Relaxed structures from a DFT study of interstitial K in MoO3 (Pnma)

They can include metastable forms and reference structures, such as a clean host or a free molecule. Learned potentials proposed many of the starting structures, and made any amorphous part.

A periodic cell (1 K, 64 Mo and 192 O atoms, charge +1), relaxed in r2SCAN+rVV10:
257
Lattice="0 0 -15.6142 13.7642 0 -7.8071 0 -14.7136 -7.8071" pbc="T T T"
Mo 12.406 -11.954 -27.57
O 10.749 -11.95 -27.323
O 12.939 -13.777 -27.246
O 12.941 -10.132 -27.247
Mo 8.105 -13.881 -25.839
O 9.774 -13.989 -25.703
O 9.768 -9.909 -25.709
O 7.715 -11.953 -25.556
O 5.91 -13.816 -25.396
O 12.718 -8.293 -25.429
O 12.474 -11.955 -25.203
K 9.934 -11.945 -24.409
Mo 12.525 -8.286 -23.699
Mo 12.411 -4.602 -23.71
O 8.089 -13.757 -23.574
O 8.086 -10.15 -23.575
O 10.753 -4.622 -23.555
Mo 12.861 -11.957 -23.495
O 10.871 -8.417 -23.548
O 8.126 -6.433 -23.542
O 13.235 -13.842 -23.361
O 5.669 -11.954 -23.383
O 13.23 -10.071 -23.358
O 12.969 -6.445 -23.402
O 12.917 -2.757 -23.394
O 3.193 -13.804 -23.227
Mo 1.534 -13.792 -23.078
O 11.379 -11.964 -22.71
Mo 8.292 -13.811 -21.833
Mo 8.292 -10.099 -21.834
Mo 8.367 -6.435 -21.816
Mo 8.371 -2.756 -21.82
O 9.947 -13.844 -21.664
O 9.947 -10.072 -21.668
O 10.024 -6.485 -21.66
O 10.025 -2.735 -21.631
O 5.975 -13.798 -21.508
O 7.8 -11.955 -21.524
O 5.975 -10.11 -21.508
O 7.786 -8.268 -21.531
O 12.724 -8.291 -21.523
O 6.005 -6.431 -21.497
O 7.858 -4.6 -21.498
O 12.639 -4.607 -21.536
O 12.639 -0.888 -21.524
O 1.287 -13.769 -21.355
O 1.288 -10.142 -21.355
O 3.798 -11.954 -21.347
O 13.287 -11.955 -21.344
O 3.797 -8.252 -21.319
Mo 5.455 -11.954 -21.191
Mo 5.456 -8.263 -21.183
O 10.957 -11.958 -19.955
Mo 12.611 -11.955 -19.751
Mo 12.472 -8.286 -19.801
Mo 12.418 -4.601 -19.81
Mo 12.425 -0.916 -19.797
O 8.125 -13.8 -19.657
O 8.125 -10.109 -19.658
O 10.812 -8.321 -19.672
O 8.171 -6.453 -19.639
O 10.76 -4.598 -19.648
O 8.143 -2.745 -19.631
O 10.77 -0.931 -19.647
O 5.694 -11.954 -19.472
O 1.019 -8.287 -19.497
O 5.713 -8.274 -19.465
O 12.957 -6.436 -19.499
O 5.713 -4.609 -19.454
O 12.945 -2.754 -19.502
O 3.205 -13.782 -19.404
O 13.067 -13.819 -19.444
O 0.969 -11.955 -19.438
O 3.205 -10.129 -19.402
O 13.065 -10.092 -19.443
O 3.2 -6.432 -19.379
Mo 1.556 -13.795 -19.181
Mo 1.556 -10.116 -19.18
Mo 1.546 -6.441 -19.191
Mo 8.393 -13.781 -17.938
Mo 8.394 -10.129 -17.94
Mo 8.398 -6.459 -17.913
Mo 8.344 -2.788 -17.904
O 10.053 -13.724 -17.81
O 10.054 -10.188 -17.814
O 10.053 -6.455 -17.741
O 9.996 -2.701 -17.712
O 6.018 -13.793 -17.603
O 7.834 -11.954 -17.632
O 12.631 -11.956 -17.625
O 6.018 -10.116 -17.603
O 7.877 -8.289 -17.606
O 12.652 -8.27 -17.615
O 6.043 -6.452 -17.604
O 7.855 -4.609 -17.611
O 12.633 -4.594 -17.627
O 5.955 -2.796 -17.59
O 7.672 -0.964 -17.608
O 12.718 -0.905 -17.623
O 3.83 -11.956 -17.458
O 3.832 -8.25 -17.458
O 1.345 -6.43 -17.462
O 1.327 -2.757 -17.462
O 1.406 -13.808 -17.448
O 1.405 -10.103 -17.447
O 3.808 -4.645 -17.433
O 3.739 -0.995 -17.423
Mo 5.487 -11.954 -17.295
Mo 5.489 -8.284 -17.292
Mo 5.464 -4.637 -17.278
Mo 5.396 -0.979 -17.275
Mo 12.401 -11.956 -15.893
Mo 12.402 -8.283 -15.896
Mo 12.411 -4.596 -15.902
Mo 12.525 -0.913 -15.892
O 8.176 -13.779 -15.778
O 8.177 -10.131 -15.78
O 10.742 -8.319 -15.759
O 10.743 -11.954 -15.745
O 8.171 -6.423 -15.742
O 10.753 -4.576 -15.743
O 8.128 -2.76 -15.735
O 10.871 -0.783 -15.74
O 12.938 -13.781 -15.59
O 1.222 -11.956 -15.569
O 5.711 -11.954 -15.57
O 12.938 -10.13 -15.591
O 5.709 -8.263 -15.568
O 1.155 -8.233 -15.585
O 12.916 -6.441 -15.587
O 0.993 -4.579 -15.608
O 5.703 -4.62 -15.554
O 12.97 -2.753 -15.594
O 0.99 -0.915 -15.57
O 5.641 -0.943 -15.557
O 3.369 -13.855 -15.504
O 3.368 -10.056 -15.501
O 3.259 -6.345 -15.452
O 3.191 -2.767 -15.446
Mo 1.718 -13.863 -15.274
Mo 1.716 -10.049 -15.273
Mo 1.604 -6.385 -15.285
Mo 1.534 -2.749 -15.284
Mo 8.329 -13.789 -14.047
Mo 8.328 -10.12 -14.048
Mo 8.37 -6.44 -14.014
Mo 8.367 -2.761 -14.008
O 9.973 -13.766 -13.783
O 9.972 -10.14 -13.784
O 10.024 -6.467 -13.824
O 10.023 -2.71 -13.85
O 5.952 -13.799 -13.722
O 7.787 -11.954 -13.724
O 12.559 -11.955 -13.679
O 5.949 -10.11 -13.723
O 7.811 -8.276 -13.749
O 12.642 -8.308 -13.719
O 6.021 -6.431 -13.685
O 7.858 -4.596 -13.692
O 12.641 -4.592 -13.729
O 6.004 -2.764 -13.69
O 7.783 -0.927 -13.724
O 12.725 -0.905 -13.716
O 1.519 -13.831 -13.55
O 3.773 -11.957 -13.578
O 3.804 -8.212 -13.562
O 1.36 -6.392 -13.563
O 1.303 -2.763 -13.559
O 1.518 -10.08 -13.549
O 3.82 -4.584 -13.515
O 3.797 -0.942 -13.513
Mo 5.429 -11.955 -13.403
Mo 5.458 -8.262 -13.388
Mo 5.476 -4.596 -13.371
Mo 5.456 -0.932 -13.377
Mo 12.428 -8.279 -11.992
Mo 12.42 -4.595 -12.003
Mo 12.474 -0.91 -11.994
O 7.912 -13.851 -11.934
O 7.905 -10.056 -11.937
O 10.814 -0.873 -11.863
O 10.772 -8.26 -11.844
O 8.14 -6.451 -11.825
O 10.762 -4.601 -11.841
O 8.169 -2.742 -11.832
O 5.615 -11.954 -11.672
O 1.07 -8.253 -11.695
O 5.648 -8.258 -11.658
O 12.948 -6.443 -11.695
O 0.995 -4.588 -11.682
O 12.959 -2.761 -11.692
O 1.016 -0.909 -11.689
O 5.712 -0.92 -11.658
O 1.205 -11.955 -11.569
O 5.711 -4.585 -11.647
O 3.198 -2.764 -11.573
O 3.298 -13.864 -11.504
O 3.297 -10.046 -11.503
O 3.221 -6.381 -11.542
Mo 1.639 -13.823 -11.35
Mo 1.638 -10.086 -11.35
Mo 1.565 -6.418 -11.379
Mo 1.544 -2.756 -11.385
Mo 8.099 -10.026 -10.228
Mo 8.341 -6.407 -10.098
Mo 8.397 -2.736 -10.106
O 9.993 -6.5 -9.906
O 10.053 -2.739 -9.935
O 5.906 -10.092 -9.782
O 7.665 -8.23 -9.8
O 5.951 -6.399 -9.783
O 7.855 -4.586 -9.805
O 12.636 -4.604 -9.82
O 6.043 -2.744 -9.797
O 7.876 -0.906 -9.798
O 12.651 -0.926 -9.807
O 1.326 -6.438 -9.655
O 1.344 -2.768 -9.655
O 3.833 -0.946 -9.652
O 1.372 -13.848 -9.633
O 3.741 -11.956 -9.601
O 1.371 -10.062 -9.633
O 3.735 -8.201 -9.614
O 3.806 -4.547 -9.625
Mo 5.401 -11.955 -9.482
Mo 5.392 -8.215 -9.467
Mo 5.462 -4.558 -9.471
Mo 5.489 -0.912 -9.485
Mo 12.402 -0.915 -8.088
O 8.172 -2.773 -7.934
O 10.742 -0.881 -7.949
O 1 -11.955 -7.794
O 0.991 -8.282 -7.763
O 0.992 -4.618 -7.801
O 1.156 -0.964 -7.779
O 5.709 -0.932 -7.761
O 5.639 -8.251 -7.75
O 5.702 -4.574 -7.747
O 3.194 -10.104 -7.613
O 3.192 -6.427 -7.639
O 3.26 -2.851 -7.645
Mo 1.534 -10.118 -7.464
Mo 1.534 -6.448 -7.476
Mo 1.605 -2.812 -7.479
O 6.023 -2.764 -5.878
O 7.814 -0.92 -5.94
O 1.304 -6.434 -5.751
O 1.361 -2.805 -5.757
O 3.806 -0.982 -5.755
O 3.821 -4.611 -5.707
Mo 5.478 -4.599 -5.564
Mo 5.46 -0.933 -5.581
O 0.998 -4.609 -3.874
O 1.071 -0.943 -3.888
O 5.65 -0.937 -3.851
O 3.223 -2.814 -3.737
Mo 1.566 -2.778 -3.572

A periodic cell (64 Mo and 192 O atoms), relaxed in r2SCAN+rVV10:
256
Lattice="0 0 -15.6142 13.7642 0 -7.8071 0 -14.7136 -7.8071" pbc="T T T"
Mo 12.318 -11.955 -27.631
O 10.661 -11.956 -27.465
O 8.104 -13.794 -27.405
O 12.851 -13.794 -27.325
O 12.851 -10.116 -27.325
Mo 8.328 -13.794 -25.679
Mo 8.328 -10.116 -25.679
O 9.985 -13.795 -25.513
O 12.541 -11.955 -25.453
O 9.985 -10.116 -25.513
O 12.541 -8.277 -25.453
O 5.968 -13.793 -25.373
O 7.796 -11.955 -25.373
Mo 12.318 -11.955 -23.727
Mo 12.318 -8.277 -23.727
Mo 12.318 -4.598 -23.727
O 10.661 -11.956 -23.562
O 10.661 -8.277 -23.562
O 10.661 -4.599 -23.562
O 8.104 -13.794 -23.501
O 8.104 -10.116 -23.501
O 8.104 -6.437 -23.501
O 12.851 -13.794 -23.422
O 12.851 -10.116 -23.422
O 12.851 -6.438 -23.422
O 12.851 -2.759 -23.422
O 3.104 -13.793 -23.281
O 5.66 -11.954 -23.341
Mo 1.447 -13.794 -23.116
Mo 8.328 -13.794 -21.775
Mo 8.328 -10.116 -21.775
Mo 8.328 -6.438 -21.775
Mo 8.328 -2.759 -21.775
O 9.985 -13.795 -21.61
O 9.985 -10.116 -21.61
O 9.985 -6.438 -21.61
O 9.985 -2.759 -21.61
O 5.968 -13.793 -21.47
O 7.796 -11.955 -21.469
O 12.541 -11.955 -21.55
O 5.968 -10.115 -21.47
O 7.796 -8.277 -21.469
O 12.541 -8.277 -21.55
O 5.968 -6.437 -21.47
O 7.796 -4.598 -21.469
O 12.541 -4.598 -21.55
O 12.541 -0.92 -21.55
O 1.223 -13.793 -21.389
O 1.223 -10.115 -21.389
O 3.779 -11.954 -21.329
O 3.779 -8.276 -21.329
Mo 5.436 -11.954 -21.164
Mo 5.436 -8.276 -21.164
Mo 12.318 -11.955 -19.823
Mo 12.318 -8.277 -19.823
Mo 12.318 -4.598 -19.824
Mo 12.318 -0.92 -19.824
O 10.661 -11.956 -19.658
O 10.661 -8.277 -19.658
O 10.661 -4.599 -19.658
O 10.661 -0.92 -19.658
O 8.104 -13.794 -19.598
O 8.104 -10.116 -19.598
O 8.104 -6.437 -19.598
O 8.104 -2.759 -19.598
O 12.851 -13.794 -19.518
O 0.913 -11.954 -19.518
O 12.851 -10.116 -19.518
O 0.913 -8.276 -19.517
O 12.851 -6.438 -19.518
O 12.851 -2.759 -19.518
O 3.104 -13.793 -19.378
O 5.66 -11.954 -19.438
O 3.104 -10.115 -19.378
O 5.66 -8.276 -19.438
O 3.104 -6.436 -19.378
O 5.66 -4.598 -19.438
Mo 1.447 -13.794 -19.212
Mo 1.447 -10.115 -19.212
Mo 1.447 -6.437 -19.212
Mo 8.328 -13.794 -17.872
Mo 8.328 -10.116 -17.872
Mo 8.328 -6.438 -17.872
Mo 8.328 -2.759 -17.872
O 9.985 -13.795 -17.706
O 9.985 -10.116 -17.706
O 9.985 -6.438 -17.706
O 9.985 -2.759 -17.706
O 5.968 -13.793 -17.566
O 7.796 -11.955 -17.566
O 12.541 -11.955 -17.646
O 5.968 -10.115 -17.566
O 7.796 -8.277 -17.566
O 12.541 -8.277 -17.646
O 5.968 -6.437 -17.566
O 7.796 -4.598 -17.566
O 12.541 -4.598 -17.646
O 5.968 -2.758 -17.566
O 7.796 -0.92 -17.566
O 12.541 -0.92 -17.646
O 1.223 -13.794 -17.486
O 1.223 -10.115 -17.486
O 1.223 -6.437 -17.486
O 1.223 -2.758 -17.486
O 3.779 -11.954 -17.426
O 3.779 -8.276 -17.426
O 3.779 -4.597 -17.426
O 3.779 -0.919 -17.426
Mo 5.436 -11.954 -17.26
Mo 5.436 -8.276 -17.261
Mo 5.436 -4.598 -17.26
Mo 5.436 -0.919 -17.26
Mo 12.318 -11.955 -15.92
Mo 12.318 -8.277 -15.92
Mo 12.318 -4.598 -15.92
Mo 12.318 -0.92 -15.92
O 10.661 -11.956 -15.755
O 10.661 -8.277 -15.754
O 10.661 -4.599 -15.755
O 10.661 -0.92 -15.755
O 8.104 -13.794 -15.694
O 8.104 -10.116 -15.694
O 8.104 -6.437 -15.694
O 8.104 -2.759 -15.694
O 12.851 -13.794 -15.615
O 0.913 -11.954 -15.614
O 12.851 -10.116 -15.614
O 0.913 -8.276 -15.614
O 12.851 -6.438 -15.615
O 0.913 -4.598 -15.614
O 12.851 -2.759 -15.615
O 0.913 -0.919 -15.614
O 3.104 -13.793 -15.474
O 5.66 -11.954 -15.534
O 3.104 -10.115 -15.474
O 5.66 -8.276 -15.534
O 3.104 -6.436 -15.474
O 5.66 -4.598 -15.534
O 3.104 -2.758 -15.474
O 5.66 -0.919 -15.534
Mo 1.447 -13.794 -15.309
Mo 1.447 -10.115 -15.309
Mo 1.447 -6.437 -15.309
Mo 1.447 -2.759 -15.309
Mo 8.328 -13.794 -13.968
Mo 8.328 -10.116 -13.968
Mo 8.328 -6.438 -13.968
Mo 8.328 -2.759 -13.968
O 9.985 -13.795 -13.803
O 9.985 -10.116 -13.803
O 9.985 -6.438 -13.803
O 9.985 -2.759 -13.803
O 5.968 -13.793 -13.663
O 7.796 -11.955 -13.662
O 12.541 -11.955 -13.743
O 5.968 -10.115 -13.663
O 7.796 -8.277 -13.662
O 12.541 -8.277 -13.743
O 5.968 -6.437 -13.663
O 7.796 -4.598 -13.662
O 12.541 -4.598 -13.743
O 5.968 -2.758 -13.663
O 7.796 -0.92 -13.662
O 12.541 -0.92 -13.743
O 1.223 -13.794 -13.582
O 1.223 -10.115 -13.582
O 1.223 -6.437 -13.582
O 1.223 -2.758 -13.582
O 3.779 -11.954 -13.522
O 3.779 -8.276 -13.522
O 3.779 -4.597 -13.522
O 3.779 -0.919 -13.522
Mo 5.436 -11.954 -13.357
Mo 5.436 -8.276 -13.357
Mo 5.436 -4.598 -13.357
Mo 5.436 -0.919 -13.357
Mo 12.318 -8.277 -12.016
Mo 12.318 -4.598 -12.016
Mo 12.318 -0.92 -12.016
O 10.661 -8.277 -11.851
O 10.661 -4.599 -11.851
O 10.661 -0.92 -11.851
O 8.104 -10.116 -11.791
O 8.104 -6.437 -11.791
O 8.104 -2.759 -11.791
O 0.913 -11.954 -11.71
O 0.913 -8.276 -11.71
O 12.851 -6.438 -11.711
O 0.913 -4.598 -11.71
O 12.851 -2.759 -11.711
O 0.913 -0.919 -11.71
O 3.104 -13.793 -11.57
O 5.66 -11.954 -11.631
O 3.104 -10.115 -11.57
O 5.66 -8.276 -11.631
O 3.104 -6.436 -11.57
O 5.66 -4.598 -11.631
O 3.104 -2.758 -11.57
O 5.66 -0.919 -11.631
Mo 1.447 -13.794 -11.405
Mo 1.447 -10.115 -11.405
Mo 1.447 -6.437 -11.405
Mo 1.447 -2.759 -11.405
Mo 8.328 -6.438 -10.064
Mo 8.328 -2.759 -10.064
O 9.985 -6.438 -9.899
O 9.985 -2.759 -9.899
O 5.968 -10.115 -9.759
O 7.796 -8.277 -9.759
O 5.968 -6.437 -9.759
O 7.796 -4.598 -9.759
O 12.541 -4.598 -9.839
O 5.968 -2.758 -9.759
O 7.796 -0.92 -9.759
O 12.541 -0.92 -9.839
O 1.223 -13.794 -9.679
O 1.223 -10.115 -9.679
O 1.223 -6.437 -9.679
O 1.223 -2.758 -9.679
O 3.779 -11.954 -9.619
O 3.779 -8.276 -9.619
O 3.779 -4.597 -9.619
O 3.779 -0.919 -9.619
Mo 5.436 -11.954 -9.453
Mo 5.436 -8.276 -9.453
Mo 5.436 -4.598 -9.453
Mo 5.436 -0.919 -9.453
Mo 12.318 -0.92 -8.113
O 8.104 -2.759 -7.887
O 10.661 -0.92 -7.947
O 0.913 -11.954 -7.807
O 0.913 -8.276 -7.807
O 0.913 -4.598 -7.807
O 0.913 -0.919 -7.807
O 3.104 -10.115 -7.667
O 5.66 -8.276 -7.727
O 3.104 -6.436 -7.667
O 5.66 -4.598 -7.727
O 3.104 -2.758 -7.667
O 5.66 -0.919 -7.727
Mo 1.447 -10.115 -7.501
Mo 1.447 -6.437 -7.501
Mo 1.447 -2.759 -7.501
O 5.968 -2.758 -5.856
O 7.796 -0.92 -5.855
O 1.223 -6.437 -5.775
O 1.223 -2.758 -5.775
O 3.779 -4.597 -5.715
O 3.779 -0.919 -5.715
Mo 5.436 -4.598 -5.55
Mo 5.436 -0.919 -5.55
O 0.913 -4.598 -3.903
O 0.913 -0.919 -3.903
O 3.104 -2.758 -3.763
O 5.66 -0.919 -3.824
Mo 1.447 -2.759 -3.598

A periodic cell (1 K, 64 Mo and 192 O atoms, charge +1), relaxed in r2SCAN+rVV10:
257
Lattice="0 0 -15.6142 13.7642 0 -7.8071 0 -14.7136 -7.8071" pbc="T T T"
Mo 12.221 -11.885 -27.618
O 10.564 -11.88 -27.466
O 8.22 -13.755 -27.446
O 12.741 -13.767 -27.312
O 12.774 -10.067 -27.3
Mo 8.484 -13.771 -25.729
Mo 8.413 -10.1 -25.701
O 10.143 -13.736 -25.578
O 10.069 -10.06 -25.534
O 6.14 -13.775 -25.444
O 7.918 -11.938 -25.39
O 12.477 -11.936 -25.426
O 12.55 -8.254 -25.44
Mo 5.554 -11.964 -25.091
Mo 12.293 -11.938 -23.696
Mo 12.322 -8.269 -23.716
Mo 12.317 -4.602 -23.709
O 10.666 -8.255 -23.566
O 10.658 -4.611 -23.569
O 8.358 -13.76 -23.532
O 10.64 -11.889 -23.518
O 8.202 -10.079 -23.517
O 8.153 -6.441 -23.522
O 12.78 -13.787 -23.355
O 5.805 -11.967 -23.369
O 12.859 -10.105 -23.404
O 12.858 -6.436 -23.397
O 12.843 -2.757 -23.38
O 3.06 -13.749 -23.234
Mo 1.407 -13.784 -23.048
Mo 8.562 -13.733 -21.809
Mo 8.448 -10.07 -21.795
Mo 8.385 -6.43 -21.797
Mo 8.392 -2.761 -21.811
O 10.051 -2.773 -21.654
O 10.213 -13.734 -21.584
O 10.103 -10.033 -21.633
O 10.042 -6.447 -21.636
O 6.297 -13.759 -21.544
O 7.994 -11.918 -21.491
O 12.551 -11.935 -21.518
O 6.052 -10.126 -21.485
O 7.845 -8.262 -21.477
O 12.549 -8.297 -21.532
O 6.004 -6.437 -21.496
O 7.847 -4.595 -21.508
O 12.492 -4.619 -21.527
O 12.529 -0.92 -21.507
O 1.202 -10.107 -21.35
O 1.217 -13.836 -21.307
O 3.954 -12.095 -21.346
O 3.838 -8.299 -21.333
Mo 5.608 -11.97 -21.192
Mo 5.496 -8.283 -21.18
Mo 12.339 -11.961 -19.793
Mo 12.309 -8.317 -19.808
Mo 12.242 -4.659 -19.811
Mo 12.246 -0.921 -19.797
O 10.652 -8.328 -19.655
O 10.584 -4.669 -19.666
O 10.587 -0.93 -19.687
O 8.255 -13.79 -19.635
O 10.683 -11.928 -19.621
O 8.197 -10.105 -19.617
O 8.175 -6.441 -19.621
O 8.219 -2.806 -19.641
O 12.87 -13.794 -19.489
O 5.8 -11.981 -19.461
O 0.706 -11.893 -19.48
O 12.892 -10.131 -19.48
O 0.932 -8.26 -19.475
O 5.723 -8.285 -19.456
O 12.796 -6.476 -19.496
O 5.737 -4.604 -19.469
O 12.761 -2.779 -19.5
O 3.06 -10.186 -19.371
O 3.135 -6.418 -19.343
Mo 1.409 -10.081 -19.18
Mo 1.479 -6.411 -19.174
O 2.815 -13.483 -19.134
Mo 1.151 -13.687 -19.046
Mo 8.415 -13.794 -17.903
Mo 8.401 -10.116 -17.889
Mo 8.417 -6.455 -17.897
Mo 8.485 -2.786 -17.925
O 10.144 -2.822 -17.776
O 10.066 -13.805 -17.686
O 10.055 -10.107 -17.701
O 10.075 -6.489 -17.736
O 8.039 -0.922 -17.689
O 6.047 -13.809 -17.635
O 7.878 -11.964 -17.59
O 12.572 -11.962 -17.621
O 6.047 -10.119 -17.582
O 7.853 -8.285 -17.587
O 12.56 -8.289 -17.633
O 6.045 -6.441 -17.589
O 7.919 -4.62 -17.584
O 12.496 -4.615 -17.624
O 6.144 -2.781 -17.635
O 12.463 -0.916 -17.612
O 1.21 -10.125 -17.453
O 3.872 -11.918 -17.41
O 3.85 -8.285 -17.437
O 1.251 -6.414 -17.448
O 3.898 -4.562 -17.415
O 1.218 -2.763 -17.431
O 0.934 -13.734 -17.34
Mo 5.528 -11.952 -17.28
Mo 5.508 -8.272 -17.274
Mo 5.557 -4.591 -17.285
Mo 5.675 -0.92 -17.335
O 4.019 -0.923 -17.157
Mo 12.316 -11.949 -15.903
Mo 12.328 -8.28 -15.909
Mo 12.306 -4.612 -15.894
Mo 12.274 -0.918 -15.879
O 10.657 -11.944 -15.769
O 10.671 -8.294 -15.765
O 8.161 -13.818 -15.726
O 8.16 -10.118 -15.714
O 8.209 -6.481 -15.713
O 10.652 -4.661 -15.723
O 8.367 -2.801 -15.726
O 6.318 -0.918 -15.724
O 10.619 -0.924 -15.706
O 12.842 -13.79 -15.567
O 5.754 -11.986 -15.555
O 12.86 -10.113 -15.593
O 0.935 -8.271 -15.59
O 12.869 -6.443 -15.597
O 5.812 -4.593 -15.563
O 12.795 -2.763 -15.562
O 0.908 -0.916 -15.568
O 3.043 -13.824 -15.52
O 0.888 -11.95 -15.534
O 3.102 -10.135 -15.452
O 5.728 -8.27 -15.548
O 0.88 -4.599 -15.544
O 3.108 -6.397 -15.428
O 3.055 -2.826 -15.444
Mo 1.447 -10.114 -15.266
Mo 1.451 -6.437 -15.269
Mo 1.401 -13.796 -15.238
Mo 1.406 -2.768 -15.249
O 4.411 -0.969 -14.291
Mo 8.395 -13.799 -14.001
Mo 8.391 -10.129 -13.989
Mo 8.459 -6.492 -13.992
Mo 8.574 -2.829 -14.004
O 10.053 -13.788 -13.842
O 10.048 -10.11 -13.829
O 10.114 -6.525 -13.833
O 10.226 -2.821 -13.78
O 6.036 -13.81 -13.685
O 7.852 -11.964 -13.698
O 12.473 -11.922 -13.72
O 6.008 -10.121 -13.689
O 7.853 -8.299 -13.669
O 12.544 -8.25 -13.724
O 6.064 -6.436 -13.68
O 8.012 -4.646 -13.685
O 12.555 -4.607 -13.713
O 6.323 -2.816 -13.736
O 8.078 -0.925 -13.719
O 12.549 -0.922 -13.709
Mo 5.943 -0.937 -13.599
O 1.264 -13.806 -13.508
O 3.838 -11.999 -13.535
O 1.248 -10.098 -13.538
O 3.843 -8.253 -13.528
O 1.212 -6.444 -13.543
O 3.962 -4.475 -13.544
O 1.219 -2.702 -13.507
Mo 5.496 -11.964 -13.383
Mo 5.501 -8.278 -13.373
Mo 5.615 -4.599 -13.386
K 3.161 -0.856 -12.421
Mo 12.297 -8.228 -12.002
Mo 12.338 -4.585 -11.989
Mo 12.335 -0.917 -11.985
O 10.641 -8.214 -11.851
O 5.661 -0.927 -11.866
O 8.177 -10.116 -11.812
O 8.2 -6.454 -11.812
O 10.682 -4.621 -11.82
O 8.264 -2.77 -11.829
O 10.679 -0.918 -11.815
O 0.961 -11.967 -11.677
O 5.737 -11.953 -11.662
O 0.938 -8.288 -11.667
O 12.889 -6.416 -11.676
O 0.746 -4.646 -11.677
O 5.803 -4.58 -11.654
O 12.87 -2.754 -11.677
O 5.724 -8.274 -11.649
O 3.076 -6.374 -11.561
O 3.139 -13.86 -11.473
O 3.138 -10.133 -11.543
O 0.824 -0.91 -11.529
Mo 1.482 -10.137 -11.366
Mo 1.424 -6.466 -11.374
O 2.855 -3.001 -11.382
Mo 1.48 -13.805 -11.338
Mo 1.188 -2.847 -11.26
Mo 8.398 -6.438 -10.083
Mo 8.416 -2.763 -10.096
O 10.051 -6.442 -9.892
O 10.066 -2.751 -9.874
O 6.045 -10.116 -9.78
O 7.848 -8.27 -9.779
O 6.035 -6.435 -9.775
O 7.873 -4.593 -9.783
O 12.568 -4.589 -9.814
O 6.047 -2.747 -9.83
O 3.873 -0.916 -9.777
O 7.833 -0.922 -9.827
O 12.556 -0.914 -9.806
O 1.221 -13.784 -9.62
O 3.895 -11.991 -9.609
O 1.261 -10.135 -9.639
O 3.847 -8.275 -9.63
O 1.22 -6.423 -9.648
O 3.862 -4.613 -9.619
Mo 5.505 -8.281 -9.466
Mo 5.518 -4.599 -9.477
O 0.992 -2.813 -9.55
Mo 5.531 -0.92 -9.508
Mo 12.319 -0.918 -8.086
O 8.156 -2.741 -7.92
O 10.662 -0.92 -7.929
O 0.941 -8.278 -7.782
O 5.737 -4.57 -7.751
O 0.858 -0.918 -7.753
O 5.664 -0.922 -7.784
O 0.884 -11.952 -7.737
O 5.724 -8.287 -7.74
O 0.895 -4.598 -7.731
O 3.051 -2.724 -7.695
O 3.11 -10.161 -7.609
O 3.107 -6.411 -7.648
Mo 1.452 -10.116 -7.46
Mo 1.452 -6.435 -7.46
Mo 1.406 -2.753 -7.432
O 6.032 -2.748 -5.879
O 7.857 -0.923 -5.87
O 1.252 -6.448 -5.732
O 3.833 -4.558 -5.72
O 1.256 -2.743 -5.701
O 3.839 -0.917 -5.732
Mo 5.492 -4.595 -5.575
Mo 5.496 -0.922 -5.575
O 0.959 -4.582 -3.87
O 0.921 -0.916 -3.843
O 5.722 -0.923 -3.842
O 3.138 -2.687 -3.67
Mo 1.478 -2.742 -3.535
